Ti4C3S (P63/mmc)

The starting structure is a calculated one from the Open Quantum Materials Database.

Method
Our DFT code relaxed the cell in r2SCAN, with our DFT code's soft PAW datasets, plane waves to 500 eV, Gaussian smearing of 0.1 eV. A copy was also relaxed with PBEsol (our DFT code), the machine-learned potential SevenNet-l3i5 and the hybrid HSE06 (our DFT code).

Computing times, on virtual CPUs of a shared AMD EPYC server
Method | k-points | One run
r2SCAN (our DFT code) | 12×12×2 | 49 s on 1 CPU
r2SCAN (VASP) | 12×12×2 | not given
PBEsol (our DFT code) | 12×12×2 | 40 s on 1 CPU
r2SCAN+D3(BJ) (our DFT code) | 12×12×2 | 44 s on 1 CPU
TM (VASP) | 12×12×2 | not given
HSE06 (our DFT code) | 11×11×2 | 46 s on 8 CPUs
SevenNet-l3i5 | n/a | under 1 s on 1 CPU
One run is the wall time to compute the 16-atom cell from scratch, at fixed geometry with those k-points, plus any analysis of its bands, orbitals and charges, which differs between methods.

The formation energy's elemental references include diamond-cubic C and the S8 molecule. HSE06 tends to make a metal's bands too wide and its moments too large, so a GGA is often nearer to measurement. The density of states is a broadened average over interpolated bands, and can be 20% or more from the value at the Fermi level itself.

Structure
The crystal is hexagonal (P63/mmc). Its primitive cell in extended XYZ format, in Å:
16
Lattice="3.1405 0 0 -1.5703 2.7198 0 0 0 21.1497" pbc="T T T"
C 0 0 0
C 0 0 10.575
C 0 1.813 13.074
C 1.57 0.907 8.075
C 1.57 0.907 2.499
C 0 1.813 18.65
S 0 1.813 5.287
S 1.57 0.907 15.862
Ti 0 0 3.554
Ti 0 0 17.596
Ti 0 0 14.129
Ti 0 0 7.021
Ti 0 1.813 1.186
Ti 1.57 0.907 19.964
Ti 1.57 0.907 11.76
Ti 0 1.813 9.389

Stability
At 0 K, PBEsol finds no imaginary vibration at the zone centre.

Properties
Property | r2SCAN | PBEsol | SevenNet-l3i5 | HSE06
Formation energy (eV/atom) | −1.248 | −1.154 | −1.115 | −1.216
Bulk modulus (GPa) | n/a | 225 | 209 | 230
Density of states within 0.4 eV of E_F (states/eV per atom) | 0.27 | 0.27 | n/a | 0.21
Shear modulus (GPa) | n/a | 168 | 128 | 177